Relaxed structures from a DFT study of interstitial Co in GeTe (R3m)

They can include metastable forms and reference structures, such as a clean host or a free molecule. Learned potentials proposed many of the starting structures, and made any amorphous part.

A periodic cell (CoGe25Te25, charge -1), relaxed in r2SCAN+rVV10:
51
Lattice="0 0 -10.8076 10.4285 6.0209 -3.6025 0 -12.0418 -3.6025" pbc="T T T"
Ge 10.414 -1.198 -14.49
Ge 8.369 -4.832 -14.306
Te 6.254 1.201 -12.953
Te 0.065 -9.623 -12.868
Te 6.255 -6.052 -12.948
Te 2.073 -6.049 -12.898
Te 4.156 -2.43 -12.93
Te 8.363 -2.388 -12.9
Te 8.343 4.628 -12.775
Ge 4.149 -7.259 -10.855
Ge 6.176 -3.601 -10.915
Ge 8.306 -0.057 -10.869
Ge 6.239 3.592 -10.867
Ge 2.083 -3.66 -10.829
Ge 4.108 -0.052 -10.806
Ge 10.406 3.576 -10.82
Te 8.345 -4.839 -9.451
Te 2.116 -8.44 -9.362
Te 0.023 -4.842 -9.305
Te 4.185 -4.821 -9.34
Te 2.058 -1.216 -9.298
Te 6.239 -1.235 -9.35
Te 4.151 2.362 -9.29
Te 8.338 2.362 -9.318
Ge 4.035 -2.398 -7.354
Ge 0.001 -9.644 -7.275
Ge 2.104 1.163 -7.29
Ge 8.333 4.711 -7.308
Ge 4.104 -9.67 -7.25
Ge 2.041 -6.085 -7.248
Ge 10.142 -5.914 -7.181
Ge 8.308 -2.722 -7.179
Ge 6.232 1.193 -7.238
Ge 10.373 1.155 -7.208
Ge 6.458 -5.937 -7.134
Co 8.259 -4.913 -5.773
Te 0.011 -7.258 -5.736
Te 4.172 -7.255 -5.657
Te 2.116 -3.655 -5.741
Te 8.341 -0.058 -5.701
Te 0.051 -0.035 -5.689
Te 4.187 -0.015 -5.709
Te 6.287 3.584 -5.736
Te 10.421 3.576 -5.743
Te 6.135 -3.569 -5.592
Ge 2.221 -8.366 -3.776
Ge 4.162 -4.856 -3.66
Ge 2.039 -1.233 -3.659
Ge 8.29 2.262 -3.744
Ge 6.231 -1.244 -3.63
Te 2.077 1.196 -2.135

A periodic cell (CoGe25Te25, charge -1), relaxed in r2SCAN+rVV10:
51
Lattice="0 0 -10.8076 10.4285 6.0209 -3.6025 0 -12.0418 -3.6025" pbc="T T T"
Te 8.435 -7.169 -16.48
Ge 8.375 -4.825 -14.417
Ge 6.269 -1.193 -14.411
Te 0.092 -9.612 -12.929
Te 2.112 -6.024 -12.883
Te 6.334 -5.989 -12.941
Te 4.25 -2.384 -12.94
Te 8.404 -2.387 -12.861
Te 6.328 1.284 -12.899
Ge 0.096 -7.183 -10.967
Ge 4.144 -7.271 -10.896
Ge 2.055 -3.638 -10.889
Ge 6.335 -3.579 -10.883
Ge 10.404 -3.608 -10.876
Ge 4.181 -0.037 -10.914
Ge 8.346 -0.043 -10.881
Ge 10.383 3.631 -10.931
Ge 6.273 3.61 -10.849
Te 2.149 -8.432 -9.342
Te 0.046 -4.788 -9.34
Te 4.193 -4.818 -9.303
Te 8.402 -4.79 -9.313
Te 2.146 -1.192 -9.349
Te 6.323 -1.181 -9.316
Te 4.24 2.434 -9.317
Te 8.42 2.426 -9.341
Ge 2.131 -6.018 -7.301
Ge 6.263 -5.963 -7.27
Ge 4.228 -2.49 -7.274
Ge 8.473 -2.349 -7.347
Ge 8.334 4.813 -7.298
Ge 2.124 1.163 -7.247
Ge 6.263 1.222 -7.246
Co 4.555 -4.651 -6.305
Te 0.051 -7.211 -5.71
Te 4.21 -7.24 -5.723
Te 2.119 -3.603 -5.734
Te 0.118 0.001 -5.695
Te 4.275 0.025 -5.68
Te 8.422 0.049 -5.724
Te 6.31 3.636 -5.74
Te 6.567 -3.446 -5.562
Ge 4.272 -4.791 -3.883
Ge 4.178 2.331 -3.738
Ge 2.095 -8.422 -3.646
Ge 0.021 -4.832 -3.641
Ge 2.101 -1.212 -3.645
Ge 8.342 2.438 -3.644
Te 0.069 -2.388 -2.107
Te 2.159 1.231 -2.144
Ge 0.036 -0.023 -0.038

A periodic cell (CoGe25Te25, charge -1, atomic moments summing to 1.6 μB), relaxed in r2SCAN+rVV10:
51
Lattice="0 0 -10.8076 10.4285 6.0209 -3.6025 0 -12.0418 -3.6025" pbc="T T T"
Ge 8.358 -4.832 -14.282
Te 0.101 -9.6 -12.861
Te 2.064 -6.058 -12.866
Te 6.217 -6.071 -12.903
Te 4.149 -2.436 -12.91
Te 8.369 -2.393 -12.891
Te 6.249 1.194 -12.933
Te 8.264 4.628 -12.74
Ge 4.148 -7.262 -10.904
Ge 0.016 -7.217 -10.9
Ge 6.189 -3.611 -10.908
Ge 8.307 -0.055 -10.856
Ge 6.229 3.584 -10.869
Ge 2.087 -3.664 -10.832
Ge 4.108 -0.055 -10.797
Ge 10.392 3.584 -10.812
Te 8.386 -4.816 -9.474
Te 2.102 -8.446 -9.321
Te 0.018 -4.844 -9.297
Te 4.186 -4.829 -9.332
Te 2.037 -1.209 -9.301
Te 6.243 -1.243 -9.322
Te 4.138 2.368 -9.262
Te 8.331 2.364 -9.303
Ge 0.055 -9.623 -7.384
Ge 6.51 -5.899 -7.276
Ge 10.16 -5.882 -7.257
Ge 8.348 -2.741 -7.254
Ge 4.029 -2.4 -7.348
Ge 2.118 1.179 -7.296
Ge 8.329 4.722 -7.303
Ge 4.096 -9.67 -7.237
Ge 2.039 -6.1 -7.235
Ge 10.369 1.143 -7.192
Ge 6.232 1.197 -7.236
Co 8.303 -4.878 -5.804
Te 2.059 -10.849 -5.723
Te -0.001 -7.28 -5.723
Te 4.182 -7.245 -5.654
Te 2.099 -3.652 -5.727
Te 8.331 -0.077 -5.7
Te 0.044 -0.024 -5.681
Te 4.181 -0.01 -5.698
Te 6.276 3.593 -5.728
Te 10.412 3.583 -5.724
Te 6.086 -3.626 -5.544
Ge 2.244 -8.356 -3.815
Ge 4.158 -4.862 -3.669
Ge 2.043 -1.239 -3.65
Ge 8.295 2.25 -3.742
Ge 6.23 -1.256 -3.611

A periodic cell (CoGe25Te25, charge -2, atomic moments summing to 0.6 μB), relaxed in r2SCAN+rVV10:
51
Lattice="0 0 -10.8076 10.4285 6.0209 -3.6025 0 -12.0418 -3.6025" pbc="T T T"
Ge 8.264 -4.811 -14.508
Ge 10.327 -1.218 -14.488
Ge 6.177 -8.465 -14.44
Te 4.201 -2.377 -13.149
Te 2.1 -6.005 -12.977
Te 6.22 -6.026 -12.974
Te 10.386 -6.008 -12.955
Te 8.301 -2.379 -12.963
Te 6.248 1.181 -12.971
Te 8.345 4.814 -12.977
Te 0 -9.619 -12.923
Te 10.413 1.207 -12.883
Ge 8.502 0.108 -11.059
Ge 4.101 -7.355 -11.004
Ge 2.029 -10.867 -10.892
Ge 2.394 -3.439 -10.865
Ge 5.891 -3.421 -10.864
Ge 4.133 -0.403 -10.858
Ge 10.398 3.607 -10.934
Ge 10.343 -3.639 -10.837
Te 2.067 -8.406 -9.384
Co 4.122 -2.432 -9.428
Te 6.263 -8.414 -9.324
Te 8.29 -4.794 -9.325
Te 10.388 -1.22 -9.297
Te 6.338 -1.146 -9.265
Te 4.152 2.371 -9.325
Te 8.303 2.402 -9.3
Te 4.101 -4.966 -9.173
Te 1.917 -1.173 -9.183
Ge 10.267 -5.998 -7.395
Ge 8.349 -2.398 -7.358
Ge 6.252 1.226 -7.352
Ge 10.392 1.201 -7.351
Ge 2.057 -6.023 -7.334
Ge 6.194 -6.034 -7.281
Ge 8.324 4.79 -7.268
Ge 4.165 -2.397 -7.143
Te 2.049 -10.845 -5.776
Te 8.35 0.02 -5.755
Te 4.148 -7.25 -5.745
Te 2.028 -3.635 -5.735
Te 6.291 -3.6 -5.732
Te 4.188 0.046 -5.732
Ge 4.142 -4.895 -3.766
Ge 1.988 -1.174 -3.762
Ge 6.289 -1.17 -3.842
Ge 2.036 -8.409 -3.665
Ge 4.116 2.364 -3.704
Ge 8.267 2.356 -3.682
Te 0.006 -2.38 -2.169

A periodic cell (CoGe25Te25, charge -3), relaxed in r2SCAN+rVV10:
51
Lattice="0 0 -10.8076 10.4285 6.0209 -3.6025 0 -12.0418 -3.6025" pbc="T T T"
Te 10.422 -3.631 -16.449
Te 8.179 -7.202 -16.266
Ge 6.229 -8.43 -14.498
Ge 10.35 -1.32 -14.542
Ge 8.283 -4.84 -14.442
Ge 8.785 2.682 -14.44
Te 2.045 -6.008 -12.909
Te 6.206 -5.988 -12.872
Te 4.122 -2.358 -12.882
Te 8.335 -2.368 -12.907
Te 4.14 -9.633 -12.821
Te 6.246 1.22 -12.8
Te 10.345 1.081 -12.66
Ge 4.345 0.121 -11.02
Ge 2.082 -10.817 -10.902
Ge 8.201 -7.192 -10.924
Ge 10.383 -3.668 -10.86
Ge 1.64 -3.312 -10.916
Ge 0.018 -0.481 -10.904
Ge 8.312 0.012 -10.894
Ge 4.166 -7.268 -10.802
Ge 6.167 -3.65 -10.768
Ge 10.392 3.616 -10.718
Co 0.015 -2.378 -9.419
Te 0.034 -11.984 -9.274
Te 6.26 -8.4 -9.283
Te 8.309 -4.826 -9.298
Te 10.414 -1.229 -9.267
Te 2.098 -8.394 -9.22
Te 4.131 -4.787 -9.243
Te 6.223 -1.203 -9.215
Te 8.22 2.362 -9.203
Te 2.202 -1.12 -9.126
Ge 6.235 1.208 -7.372
Ge 6.098 -6.003 -7.346
Ge 4.17 -2.393 -7.294
Ge 10.364 1.103 -7.318
Ge 2.009 -6.028 -7.238
Ge 8.289 -2.362 -7.197
Te 4.181 -7.218 -5.699
Te 2.13 -3.583 -5.669
Te 4.189 0.033 -5.661
Te 8.35 0.023 -5.68
Te 6.281 -3.587 -5.617
Ge 2.17 -1.13 -3.874
Ge 4.081 -4.795 -3.658
Ge 2 -8.451 -3.569
Ge 6.14 -1.224 -3.637
Ge 4.086 2.355 -3.635
Te 0.068 -2.341 -2.379
Te 2.085 1.172 -2.075

A periodic cell (CoGe25Te25, charge -3, atomic moments summing to 1.1 μB), relaxed in r2SCAN+rVV10:
51
Lattice="0 0 -10.8076 10.4285 6.0209 -3.6025 0 -12.0418 -3.6025" pbc="T T T"
Te 10.403 -3.643 -16.43
Te 8.155 -7.173 -16.298
Ge 10.38 -1.328 -14.621
Ge 6.221 -8.416 -14.486
Ge 8.361 -4.769 -14.511
Ge 8.679 2.625 -14.413
Ge 10.387 5.621 -14.388
Te 2.028 -6.047 -12.874
Te 6.206 -5.993 -12.866
Te 4.127 -2.376 -12.9
Co 10.348 3.589 -12.938
Te 4.119 -9.635 -12.824
Te 8.296 -2.389 -12.833
Te 6.242 1.218 -12.805
Te 10.361 1.049 -12.697
Ge 4.335 0.112 -11.04
Ge 2.072 -10.779 -10.913
Ge 4.191 -7.229 -10.863
Ge 8.237 -7.168 -10.917
Ge 6.267 -3.605 -10.884
Ge 10.378 -3.615 -10.887
Ge 8.319 -0.004 -10.886
Ge 1.704 -3.417 -10.788
Ge 10.418 3.63 -10.652
Te 0.001 -11.982 -9.252
Te 6.256 -8.387 -9.294
Te 8.27 -4.814 -9.271
Te 10.407 -1.229 -9.262
Te 8.283 2.395 -9.254
Te 2.071 -8.408 -9.23
Te 4.112 -4.793 -9.224
Te 6.215 -1.217 -9.219
Te 2.149 -1.147 -9.186
Ge 6.107 -5.966 -7.418
Ge 2.115 -5.998 -7.301
Ge 4.198 -2.417 -7.31
Ge 8.33 -2.36 -7.253
Ge 10.405 1.121 -7.315
Ge 6.22 1.202 -7.303
Ge 4.073 -9.669 -7.238
Te 4.184 0.03 -5.681
Te 8.358 0.014 -5.689
Te 4.147 -7.242 -5.628
Te 2.118 -3.607 -5.649
Te 6.247 -3.602 -5.624
Ge 2.121 -1.159 -3.793
Ge 2.08 -8.391 -3.682
Ge 4.122 -4.829 -3.684
Ge 6.155 -1.239 -3.632
Te 0.03 -2.369 -2.267
Te 2.077 1.186 -2.095

A periodic cell (CoGe25Te25, charge +1, atomic moments summing to 1.8 μB), relaxed in r2SCAN+rVV10:
51
Lattice="0 0 -10.8076 10.4285 6.0209 -3.6025 0 -12.0418 -3.6025" pbc="T T T"
Ge 10.396 -1.227 -14.454
Ge 8.338 -4.846 -14.295
Te 0.125 -9.585 -12.921
Te 2.095 -6.039 -12.935
Te 6.274 -6.034 -12.931
Te 4.175 -2.44 -12.914
Te 8.341 -2.426 -12.935
Te 6.261 1.187 -12.946
Te 8.335 4.623 -12.878
Ge 4.118 -7.283 -10.822
Ge 2.055 -3.672 -10.843
Ge 6.201 -3.629 -10.83
Ge 10.418 -3.639 -10.8
Ge 4.135 -0.044 -10.824
Ge 8.303 -0.008 -10.837
Ge 6.234 3.571 -10.843
Ge 10.395 3.57 -10.831
Te 2.08 -8.457 -9.312
Te 0.009 -4.855 -9.323
Te 8.32 -4.851 -9.287
Te 4.164 -4.835 -9.333
Te 2.084 -1.228 -9.314
Te 6.254 -1.215 -9.333
Te 4.176 2.384 -9.329
Te 8.341 2.392 -9.312
Ge 4.04 -2.386 -7.335
Ge 2.055 -6.076 -7.241
Ge 6.246 -6.046 -7.246
Ge 10.381 -6.007 -7.215
Ge 8.35 -2.487 -7.22
Ge 2.071 1.151 -7.248
Ge 6.212 1.171 -7.245
Ge 10.393 1.161 -7.217
Ge 8.32 4.744 -7.229
Co 8.31 -4.883 -5.873
Te 4.166 -7.25 -5.693
Te 0.003 -7.245 -5.728
Te 2.099 -3.638 -5.739
Te 6.12 -3.562 -5.689
Te 0.005 -0.029 -5.728
Te 4.166 -0.014 -5.723
Te 8.338 -0.025 -5.71
Te 6.262 3.579 -5.73
Ge 2.194 -8.39 -3.772
Ge 8.316 2.249 -3.728
Ge 4.146 -4.85 -3.645
Ge 2.079 -1.266 -3.629
Ge 6.219 -1.249 -3.625
Ge 4.127 2.375 -3.642
Te 0.009 -2.441 -2.127
Te 2.091 1.185 -2.126

A periodic cell (CoGe25Te25, charge +2, atomic moments summing to 2.5 μB), relaxed in r2SCAN+rVV10:
51
Lattice="0 0 -10.8076 10.4285 6.0209 -3.6025 0 -12.0418 -3.6025" pbc="T T T"
Te 8.345 -7.22 -16.54
Ge 4.197 -4.828 -14.389
Ge 8.33 -4.826 -14.416
Ge 6.26 -1.244 -14.415
Te 0.006 -9.661 -12.92
Te 2.082 -6.042 -12.88
Te 6.282 -6.033 -12.914
Te 4.192 -2.416 -12.914
Te 8.366 -2.415 -12.878
Te 6.284 1.189 -12.928
Te 10.318 1.336 -12.894
Ge 6.394 -3.558 -10.978
Ge 4.17 -7.275 -10.882
Ge 0.06 -7.212 -10.862
Ge 2.069 -3.626 -10.873
Ge 4.161 -0.037 -10.83
Ge 8.35 0.002 -10.835
Ge 6.26 3.555 -10.814
Ge 10.416 3.575 -10.808
Te 4.252 -4.795 -9.354
Te 6.298 -1.203 -9.351
Te 2.157 -8.613 -9.302
Co 2.016 -6.071 -9.344
Te 8.386 -4.81 -9.349
Te 2.1 -1.207 -9.332
Te 4.184 2.369 -9.337
Te 8.366 2.4 -9.303
Ge 2.066 1.019 -7.326
Ge 6.243 1.148 -7.259
Ge 0.025 -9.659 -7.231
Ge 6.218 -6.061 -7.214
Ge 4.139 -2.458 -7.218
Ge 8.307 -2.451 -7.202
Ge 10.386 1.182 -7.213
Ge 8.33 4.793 -7.223
Ge 2.082 -6.045 -6.998
Te 4.182 -7.253 -5.691
Te 0.015 -7.234 -5.68
Te 2.09 -3.621 -5.688
Te 6.256 -3.633 -5.691
Te 0.016 0.004 -5.718
Te 4.199 -0.039 -5.733
Te 8.341 -0.011 -5.716
Te 6.28 3.591 -5.732
Te 10.424 3.609 -5.729
Ge 8.195 2.447 -3.726
Ge 2.063 -8.484 -3.612
Ge 2.059 -1.206 -3.608
Ge 4.147 2.377 -3.61
Ge 10.396 5.998 -3.648
Te 2.106 1.197 -2.098

A periodic cell (CoGe50Te50, charge +1, atomic moments summing to 1.9 μB), relaxed in r2SCAN+rVV10:
101
Lattice="10.4285 -6.0209 -7.205 0 12.0418 -7.205 10.4285 6.0209 7.205" pbc="T T T"
Ge 10.428 3.536 -10.859
Ge 8.342 7.2 -10.804
Ge 12.509 7.157 -10.843
Te 10.416 -1.168 -9.382
Te 8.333 2.445 -9.382
Te 12.499 2.448 -9.374
Te 6.244 6.065 -9.365
Te 10.424 6.069 -9.362
Te 14.588 6.054 -9.377
Te 16.555 9.618 -9.433
Te 4.177 9.691 -9.378
Te 12.494 9.688 -9.381
Te 8.338 9.698 -9.346
Co 18.725 10.563 -8.318
Ge 10.413 1.139 -7.257
Ge 8.345 4.737 -7.252
Ge 6.248 8.336 -7.252
Ge 14.585 8.371 -7.271
Ge 8.345 11.958 -7.255
Ge 12.515 4.754 -7.241
Ge 10.437 8.341 -7.247
Ge 0.059 12.032 -7.184
Ge 4.182 11.969 -7.242
Ge 12.504 11.977 -7.243
Ge 16.631 12.039 -7.179
Te 8.334 0.042 -5.776
Te 12.509 0.054 -5.773
Te 6.255 3.653 -5.771
Te 10.42 3.651 -5.772
Te 14.603 3.655 -5.758
Te 4.163 7.256 -5.772
Te 8.336 7.264 -5.76
Te 12.51 7.257 -5.767
Te 16.685 7.287 -5.805
Te 6.255 10.862 -5.779
Te 10.425 10.87 -5.771
Te 10.428 -3.538 -5.743
Te 2.106 10.867 -5.74
Te 14.576 10.871 -5.747
Te 18.763 10.98 -5.671
Ge 14.521 -1.205 -3.704
Ge 18.77 5.942 -3.652
Ge 8.341 9.522 -3.652
Ge 16.672 9.554 -3.65
Ge 6.248 13.133 -3.678
Ge 10.432 13.144 -3.673
Ge 10.415 -1.256 -3.627
Ge 6.269 -1.248 -3.618
Ge 16.66 2.312 -3.648
Ge 4.181 2.362 -3.636
Ge 8.343 2.361 -3.634
Ge 12.503 2.36 -3.632
Ge 6.256 5.948 -3.645
Ge 2.082 5.954 -3.639
Ge 10.431 5.95 -3.647
Ge 14.608 5.951 -3.634
Ge 4.157 9.557 -3.642
Ge 12.525 9.556 -3.641
Ge 14.6 13.18 -3.64
Te 2.095 1.256 -2.16
Te 6.251 1.268 -2.161
Te 10.423 1.264 -2.161
Te 14.579 1.254 -2.16
Te 16.686 4.846 -2.174
Te 4.158 4.872 -2.168
Te 8.339 4.863 -2.17
Te 12.517 4.869 -2.169
Te 6.254 8.467 -2.17
Te 10.422 8.468 -2.17
Te 14.599 8.467 -2.167
Te 8.334 12.111 -2.152
Te 12.512 12.074 -2.174
Te 10.521 15.66 -2.212
Te 18.762 1.218 -2.146
Ge 4.165 7.172 -0.053
Ge 12.517 7.17 -0.052
Ge 10.426 10.745 -0.053
Ge 8.333 14.262 -0.106
Ge 12.527 14.39 -0.068
Ge 6.25 3.543 -0.036
Ge 10.433 3.537 -0.04
Ge 2.087 3.566 -0.035
Ge 14.594 3.562 -0.036
Ge 18.773 3.558 -0.037
Ge 8.342 7.159 -0.035
Ge 16.693 7.158 -0.05
Ge 6.257 10.744 -0.048
Ge 14.6 10.767 -0.036
Te 8.335 2.424 1.422
Te 4.16 2.458 1.437
Te 12.512 2.458 1.437
Te 6.237 6.069 1.432
Te 10.435 6.067 1.434
Te 14.591 6.073 1.437
Te 8.339 9.671 1.436
Te 12.496 9.676 1.442
Te 10.408 13.312 1.394
Te 16.674 2.482 1.46
Ge 8.34 4.712 3.521
Ge 12.583 4.817 3.516
Ge 10.455 8.337 3.557

A periodic cell (CoGe50Te50, charge -1), relaxed in r2SCAN+rVV10:
101
Lattice="10.4285 -6.0209 -7.205 0 12.0418 -7.205 10.4285 6.0209 7.205" pbc="T T T"
Ge 10.433 3.555 -10.857
Ge 8.348 7.187 -10.846
Ge 12.552 7.176 -10.849
Te 10.438 -1.143 -9.357
Te 8.347 2.447 -9.384
Te 12.523 2.472 -9.381
Te 6.247 6.103 -9.368
Te 10.433 6.103 -9.37
Te 4.152 9.71 -9.37
Te 8.346 9.717 -9.366
Te 12.537 9.709 -9.369
Te 16.696 9.696 -9.356
Te 14.608 6.078 -9.348
Ge 8.351 4.71 -7.33
Ge 6.252 8.375 -7.314
Ge 10.459 8.375 -7.314
Ge 10.441 1.182 -7.217
Ge 12.524 4.754 -7.249
Ge 14.585 8.36 -7.242
Ge 4.207 12.004 -7.237
Ge 8.355 11.972 -7.232
Ge 12.498 12.002 -7.236
Ge 16.69 11.984 -7.21
Te 8.348 7.265 -5.915
Te 10.44 -3.554 -5.759
Te 8.344 0.061 -5.752
Te 6.279 3.666 -5.783
Te 10.411 3.672 -5.786
Te 4.189 7.28 -5.772
Te 12.503 7.282 -5.773
Te 6.255 10.896 -5.759
Te 10.437 10.898 -5.761
Te 12.493 0.069 -5.725
Te 14.579 3.674 -5.737
Te 16.676 7.324 -5.738
Te 2.125 10.9 -5.74
Te 14.564 10.895 -5.737
Te 18.773 10.905 -5.747
Ge 10.463 -1.256 -3.651
Ge 8.356 2.263 -3.744
Ge 4.15 9.562 -3.707
Ge 12.556 9.559 -3.699
Ge 6.245 -1.261 -3.647
Ge 14.628 -1.245 -3.624
Ge 4.193 2.386 -3.62
Ge 12.512 2.382 -3.618
Ge 16.687 2.373 -3.596
Ge 2.142 5.948 -3.608
Ge 14.562 5.944 -3.611
Ge 18.778 5.94 -3.635
Ge 8.346 9.319 -3.602
Ge 16.696 9.575 -3.645
Ge 6.296 13.164 -3.608
Ge 10.408 13.159 -3.607
Ge 14.579 13.199 -3.646
Ge 6.485 6.095 -3.526
Ge 10.229 6.087 -3.523
Te 6.274 1.264 -2.182
Te 10.416 1.259 -2.178
Te 16.674 4.873 -2.156
Te 14.593 8.488 -2.169
Te 10.422 15.716 -2.154
Te 2.099 1.281 -2.148
Te 14.591 1.281 -2.148
Te 18.772 1.271 -2.118
Te 4.228 4.911 -2.121
Te 12.458 4.908 -2.119
Co 8.325 7.213 -2.142
Te 8.342 12.067 -2.118
Te 12.511 12.098 -2.142
Te 8.344 4.711 -2.038
Te 10.498 8.547 -2.017
Te 6.176 8.554 -1.999
Ge 8.349 14.359 -0.058
Ge 18.777 3.522 -0.028
Ge 2.133 3.594 -0.027
Ge 6.266 3.57 0.012
Ge 10.428 3.575 0.015
Ge 14.565 3.586 -0.02
Ge 4.188 7.155 -0.04
Ge 12.511 7.161 -0.033
Ge 16.693 7.201 -0.014
Ge 6.26 10.81 0.016
Ge 10.441 10.809 0.012
Ge 14.61 10.764 -0.039
Ge 12.552 14.383 -0.039
Ge 10.44 18.007 -0.011
Ge 8.345 7.23 0.107
Te 16.672 2.467 1.449
Te 4.156 2.464 1.494
Te 8.342 2.464 1.495
Te 12.524 2.463 1.492
Te 6.236 6.071 1.467
Te 10.445 6.075 1.466
Te 14.618 6.092 1.473
Te 8.345 9.716 1.494
Te 12.531 9.703 1.473
Te 10.445 13.344 1.463
Ge 8.353 4.747 3.578
Ge 12.505 4.776 3.576
Ge 10.445 8.395 3.614

A periodic cell (CoGe50Te50, charge -3), relaxed in r2SCAN+rVV10:
101
Lattice="10.4285 -6.0209 -7.205 0 12.0418 -7.205 10.4285 6.0209 7.205" pbc="T T T"
Ge 10.436 3.569 -10.918
Ge 8.318 7.161 -10.866
Ge 12.551 7.15 -10.845
Te 10.425 -1.191 -9.41
Te 8.313 2.476 -9.409
Te 12.532 2.486 -9.412
Te 6.216 6.091 -9.375
Te 10.413 6.089 -9.374
Te 14.625 6.085 -9.353
Te 4.172 9.688 -9.355
Te 8.349 9.683 -9.36
Te 12.498 9.682 -9.36
Te 16.662 9.68 -9.347
Ge 12.65 4.782 -7.49
Ge 10.437 1.1 -7.386
Ge 8.267 4.761 -7.401
Ge 14.576 8.369 -7.256
Ge 10.435 8.323 -7.227
Ge 6.293 8.375 -7.236
Ge 8.39 11.991 -7.22
Ge 12.485 11.988 -7.205
Te 10.471 3.695 -6.115
Te 12.457 0.049 -5.789
Te 8.389 0.057 -5.792
Te 6.276 3.646 -5.764
Te 14.547 3.65 -5.771
Te 12.518 7.249 -5.768
Te 8.33 7.25 -5.76
Te 2.096 10.888 -5.75
Te 18.731 10.892 -5.76
Te 10.424 -3.557 -5.738
Te 4.208 7.268 -5.738
Te 16.631 7.269 -5.74
Te 6.238 10.881 -5.704
Te 10.422 10.863 -5.705
Te 14.596 10.883 -5.728
Ge 6.301 13.198 -3.758
Ge 10.438 -1.308 -3.675
Ge 12.027 2.645 -3.724
Ge 10.437 5.591 -3.661
Ge 2.095 5.938 -3.682
Ge 6.247 5.912 -3.676
Ge 14.617 5.925 -3.704
Ge 18.761 5.937 -3.667
Ge 4.232 9.609 -3.69
Ge 16.641 9.585 -3.677
Ge 14.569 13.203 -3.699
Ge 6.258 -1.218 -3.593
Ge 14.603 -1.209 -3.588
Ge 4.215 2.282 -3.58
Ge 16.637 2.289 -3.593
Ge 8.822 2.606 -3.648
Ge 8.374 9.546 -3.603
Ge 12.488 9.532 -3.613
Ge 10.42 13.147 -3.638
Co 10.47 3.67 -2.286
Te 2.062 1.223 -2.151
Te 4.162 4.857 -2.175
Te 16.668 4.859 -2.167
Te 8.314 12.094 -2.161
Te 12.512 12.092 -2.158
Te 18.763 1.235 -2.148
Te 6.261 1.262 -2.082
Te 14.539 1.282 -2.13
Te 10.423 8.431 -2.117
Te 6.252 8.475 -2.142
Te 14.586 8.466 -2.148
Te 10.415 15.69 -2.132
Te 12.653 4.939 -1.955
Te 10.379 1.086 -1.907
Te 8.205 4.902 -1.944
Ge 4.288 0.002 -0.094
Ge 16.584 -0.003 -0.109
Ge 6.205 10.739 -0.068
Ge 10.43 10.714 -0.112
Ge 14.642 10.743 -0.052
Ge 6.25 3.509 -0.013
Ge 14.6 3.508 -0.032
Ge 2.085 3.578 -0.012
Ge 10.395 3.562 0.017
Ge 18.777 3.583 -0.013
Ge 16.706 7.136 -0.029
Ge 4.155 7.151 -0.032
Ge 8.335 7.172 0.01
Ge 12.518 7.164 0.012
Ge 8.327 14.399 0.002
Ge 12.524 14.399 0.013
Ge 10.431 17.957 -0.004
Te 8.323 9.717 1.435
Te 12.511 9.718 1.446
Te 12.532 2.439 1.473
Te 4.128 2.456 1.497
Te 16.709 2.461 1.485
Te 6.215 6.071 1.478
Te 10.416 6.066 1.479
Te 14.625 6.059 1.479
Te 10.415 13.303 1.457
Te 8.256 2.411 1.551
Ge 10.427 8.315 3.536
Ge 8.334 4.744 3.592
Ge 12.513 4.746 3.588
